Tetragonal Au2AlBO4 from first principles

This crystal was built from Ag2AlBO4 (I-4) by replacing Ag by Au.

VASP relaxed the cell in r2SCAN, with PBE PAW potentials (B, O, Al, Au), a 520 eV cutoff, Gaussian smearing of 0.1 eV. That geometry also served for RPA@r2SCAN (VASP). A copy was also relaxed with PBEsol (GPAW) and the machine-learned potential SevenNet-l3i5.

Computing times, on virtual CPUs of a shared Intel Xeon server
Method | k-points | One run
r2SCAN (VASP) | 10×10×10 | not given
r2SCAN (GPAW) | 10×10×10 | 6.7 min on 8 CPUs
PBEsol (GPAW) | 10×10×10 | 4.2 min on 4 CPUs
TPSS (VASP) | 10×10×10 | not given
RPA@r2SCAN (VASP) | n/a | not given
SevenNet-l3i5 | n/a | under 1 s on 1 CPU
One run is the wall time to compute the 8-atom cell from scratch, at fixed geometry with those k-points, plus any analysis of its bands, orbitals and charges, which differs between methods. The RPA's time for a cell covers about twenty starts of its program, on the primitive cell and several k-meshes, which count as one run.

A machine-learned potential finds that this structure, once disturbed, distorts and gains at least 30 meV per atom. The RPA's numerical error is about 5 meV per atom in a crystal with a clear gap and 15 in one without, or at times three times that, so it doesn't resolve smaller differences. The density of states is a broadened average over interpolated bands, and can be 20% or more from the value at the Fermi level itself.

Tetragonal, I-4 (No. 82), with a = 4.829 Å, c = 7.620 Å
B 2c (0, 1/2, 1/4)
O 8g (0.107, 0.275, 0.363)
Al 2b (0, 0, 1/2)
Au 2a (0, 0, 0), 2d (1/2, 0, 1/4)

Formation energy (eV/atom): r2SCAN gives −1.555, PBEsol gives −1.382, RPA@r2SCAN gives −1.528, SevenNet-l3i5 gives −1.384
Volume per atom (Å³): r2SCAN gives 11.11, PBEsol gives 11.06, SevenNet-l3i5 gives 11.43
Density of states at E_F (states/eV per atom): r2SCAN gives 0.39, PBEsol gives 0.44

It has no band gap in r2SCAN, and the states at the Fermi level are mainly Au d and O p.

At 0 K, SevenNet-l3i5 finds it unstable against strain.